Relaxed structures: Sn2GeSi5

Biaxial strain was applied to Sn2GeSi5 in the (100) plane. Positive strain is tensile. Indices refer to the conventional cell of the ordered crystal (Pm). The atoms and the rest of the lattice relaxed, so that the only stress is the imposed one.

Sn2GeSi5 (Pm), relaxed in r2SCAN (VASP):
{"group": "Pm", "cell": {"a": 7.032, "b": 4.062, "c": 7.066, "beta": 109.56}, "sites": [["Ge", "1b", 0.3865, 0.5, 0.6113], ["Si", "1a", 0.3817, 0, 0.142], ["Si", "1a", 0.7433, 0, 0.2335], ["Si", "1b", 0.2509, 0.5, 0.2465], ["Si", "1b", 0.7426, 0.5, 0.7645], ["Si", "1b", 0.8721, 0.5, 0.1243], ["Sn", "1a", 0.265, 0, 0.7591], ["Sn", "1a", 0.8579, 0, 0.6188]]}

Sn2GeSi5 (Pm), relaxed in PBEsol (SIESTA):
{"group": "Pm", "cell": {"a": 7.058, "b": 4.074, "c": 7.097, "beta": 109.4}, "sites": [["Ge", "1b", 0.3867, 0.5, 0.6099], ["Si", "1a", 0.3818, 0, 0.1427], ["Si", "1a", 0.7428, 0, 0.2332], ["Si", "1b", 0.2495, 0.5, 0.2451], ["Si", "1b", 0.7432, 0.5, 0.7655], ["Si", "1b", 0.8721, 0.5, 0.1248], ["Sn", "1a", 0.2655, 0, 0.7605], ["Sn", "1a", 0.8584, 0, 0.6183]]}

Sn2GeSi5 (Pm), +1.5% biaxial strain in the (100) plane, relaxed in r2SCAN (VASP):
{"group": "Pm", "cell": {"a": 7.006, "b": 4.123, "c": 7.171, "beta": 109.96}, "sites": [["Ge", "1b", 0.3846, 0.5, 0.6112], ["Si", "1a", 0.3809, 0, 0.1411], ["Si", "1a", 0.7446, 0, 0.2346], ["Si", "1b", 0.2517, 0.5, 0.2468], ["Si", "1b", 0.7438, 0.5, 0.7644], ["Si", "1b", 0.8714, 0.5, 0.1236], ["Sn", "1a", 0.2668, 0, 0.7595], ["Sn", "1a", 0.8561, 0, 0.6188]]}

Sn2GeSi5 (Pm), +1.5% biaxial strain in the (100) plane, relaxed in LDA (VASP):
{"group": "Pm", "cell": {"a": 6.934, "b": 4.084, "c": 7.119, "beta": 109.93}, "sites": [["Ge", "1b", 0.3841, 0.5, 0.6104], ["Si", "1a", 0.3803, 0, 0.1414], ["Si", "1a", 0.7449, 0, 0.2343], ["Si", "1b", 0.2512, 0.5, 0.2466], ["Si", "1b", 0.7444, 0.5, 0.765], ["Si", "1b", 0.8715, 0.5, 0.124], ["Sn", "1a", 0.2675, 0, 0.7605], ["Sn", "1a", 0.856, 0, 0.6179]]}

Sn2GeSi5 (Pm), +1.5% biaxial strain in the (100) plane, relaxed in PBEsol (SIESTA):
{"group": "Pm", "cell": {"a": 7.019, "b": 4.136, "c": 7.204, "beta": 109.86}, "sites": [["Ge", "1b", 0.3844, 0.5, 0.6104], ["Si", "1a", 0.3804, 0, 0.1416], ["Si", "1a", 0.7445, 0, 0.2337], ["Si", "1b", 0.2511, 0.5, 0.2459], ["Si", "1b", 0.7451, 0.5, 0.7656], ["Si", "1b", 0.8715, 0.5, 0.1241], ["Sn", "1a", 0.2673, 0, 0.7611], ["Sn", "1a", 0.8557, 0, 0.6175]]}

Sn2GeSi5 (Pm), +3% biaxial strain in the (100) plane, relaxed in r2SCAN (VASP):
{"group": "Pm", "cell": {"a": 6.974, "b": 4.184, "c": 7.277, "beta": 110.35}, "sites": [["Ge", "1b", 0.3826, 0.5, 0.6113], ["Si", "1a", 0.3798, 0, 0.1404], ["Si", "1a", 0.7457, 0, 0.2351], ["Si", "1b", 0.2525, 0.5, 0.2472], ["Si", "1b", 0.7456, 0.5, 0.7645], ["Si", "1b", 0.8707, 0.5, 0.123], ["Sn", "1a", 0.269, 0, 0.7603], ["Sn", "1a", 0.8541, 0, 0.6182]]}

Sn2GeSi5 (Pm), +3% biaxial strain in the (100) plane, relaxed in LDA (VASP):
{"group": "Pm", "cell": {"a": 6.898, "b": 4.145, "c": 7.224, "beta": 110.4}, "sites": [["Ge", "1b", 0.3821, 0.5, 0.6106], ["Si", "1a", 0.379, 0, 0.1407], ["Si", "1a", 0.7464, 0, 0.2348], ["Si", "1b", 0.2525, 0.5, 0.2472], ["Si", "1b", 0.7462, 0.5, 0.765], ["Si", "1b", 0.8708, 0.5, 0.1235], ["Sn", "1a", 0.2695, 0, 0.7611], ["Sn", "1a", 0.8536, 0, 0.6171]]}

Sn2GeSi5 (Pm), +3% biaxial strain in the (100) plane, relaxed in PBEsol (SIESTA):
{"group": "Pm", "cell": {"a": 6.982, "b": 4.197, "c": 7.31, "beta": 110.35}, "sites": [["Ge", "1b", 0.3822, 0.5, 0.6104], ["Si", "1a", 0.379, 0, 0.1411], ["Si", "1a", 0.7462, 0, 0.2344], ["Si", "1b", 0.2521, 0.5, 0.2463], ["Si", "1b", 0.747, 0.5, 0.7656], ["Si", "1b", 0.8706, 0.5, 0.1235], ["Sn", "1a", 0.2695, 0, 0.7618], ["Sn", "1a", 0.8536, 0, 0.6169]]}

Sn2GeSi5 (Pm), +4.5% biaxial strain in the (100) plane, relaxed in r2SCAN (VASP):
{"group": "Pm", "cell": {"a": 6.951, "b": 4.245, "c": 7.383, "beta": 110.73}, "sites": [["Ge", "1b", 0.3809, 0.5, 0.6113], ["Si", "1a", 0.379, 0, 0.1396], ["Si", "1a", 0.7468, 0, 0.2359], ["Si", "1b", 0.2532, 0.5, 0.2475], ["Si", "1b", 0.7468, 0.5, 0.7644], ["Si", "1b", 0.8703, 0.5, 0.1225], ["Sn", "1a", 0.2707, 0, 0.7607], ["Sn", "1a", 0.8524, 0, 0.618]]}

Sn2GeSi5 (Pm), +4.5% biaxial strain in the (100) plane, relaxed in LDA (VASP):
{"group": "Pm", "cell": {"a": 6.864, "b": 4.205, "c": 7.329, "beta": 110.98}, "sites": [["Ge", "1b", 0.3795, 0.5, 0.6102], ["Si", "1a", 0.3776, 0, 0.1404], ["Si", "1a", 0.7481, 0, 0.2352], ["Si", "1b", 0.2535, 0.5, 0.2474], ["Si", "1b", 0.7483, 0.5, 0.7654], ["Si", "1b", 0.8698, 0.5, 0.1229], ["Sn", "1a", 0.2723, 0, 0.7616], ["Sn", "1a", 0.8509, 0, 0.6169]]}

Sn2GeSi5 (Pm), +4.5% biaxial strain in the (100) plane, relaxed in PBEsol (SIESTA):
{"group": "Pm", "cell": {"a": 6.954, "b": 4.258, "c": 7.417, "beta": 110.92}, "sites": [["Ge", "1b", 0.3797, 0.5, 0.6103], ["Si", "1a", 0.3777, 0, 0.1409], ["Si", "1a", 0.7476, 0, 0.2347], ["Si", "1b", 0.2529, 0.5, 0.2465], ["Si", "1b", 0.7489, 0.5, 0.7656], ["Si", "1b", 0.8695, 0.5, 0.1229], ["Sn", "1a", 0.2724, 0, 0.7624], ["Sn", "1a", 0.8513, 0, 0.6166]]}

Sn2GeSi5 (Pm), +4.5% biaxial strain in the (100) plane, other dimensions held, relaxed in r2SCAN (VASP):
{"group": "Pm", "cell": {"a": 7.071, "b": 4.245, "c": 7.383, "beta": 110.38}, "sites": [["Ge", "1b", 0.3833, 0.5, 0.6126], ["Si", "1a", 0.38, 0, 0.1396], ["Si", "1a", 0.745, 0, 0.2356], ["Si", "1b", 0.2528, 0.5, 0.2477], ["Si", "1b", 0.7452, 0.5, 0.7636], ["Si", "1b", 0.8704, 0.5, 0.1224], ["Sn", "1a", 0.2686, 0, 0.7597], ["Sn", "1a", 0.8546, 0, 0.6188]]}

Sn2GeSi5 (Pm), +4.5% biaxial strain in the (100) plane, other dimensions held, relaxed in LDA (VASP):
{"group": "Pm", "cell": {"a": 7.01, "b": 4.205, "c": 7.329, "beta": 110.2}, "sites": [["Ge", "1b", 0.3828, 0.5, 0.6119], ["Si", "1a", 0.3794, 0, 0.1397], ["Si", "1a", 0.7455, 0, 0.2354], ["Si", "1b", 0.2529, 0.5, 0.2478], ["Si", "1b", 0.7456, 0.5, 0.7642], ["Si", "1b", 0.8705, 0.5, 0.1229], ["Sn", "1a", 0.2687, 0, 0.7604], ["Sn", "1a", 0.8545, 0, 0.6178]]}

Sn2GeSi5 (Pm), +4.5% biaxial strain in the (100) plane, other dimensions held, relaxed in PBEsol (SIESTA):
{"group": "Pm", "cell": {"a": 7.096, "b": 4.258, "c": 7.417, "beta": 110.21}, "sites": [["Ge", "1b", 0.3826, 0.5, 0.6116], ["Si", "1a", 0.3797, 0, 0.1407], ["Si", "1a", 0.7455, 0, 0.2346], ["Si", "1b", 0.2524, 0.5, 0.2468], ["Si", "1b", 0.7464, 0.5, 0.7647], ["Si", "1b", 0.8704, 0.5, 0.1229], ["Sn", "1a", 0.2689, 0, 0.7616], ["Sn", "1a", 0.8541, 0, 0.6172]]}
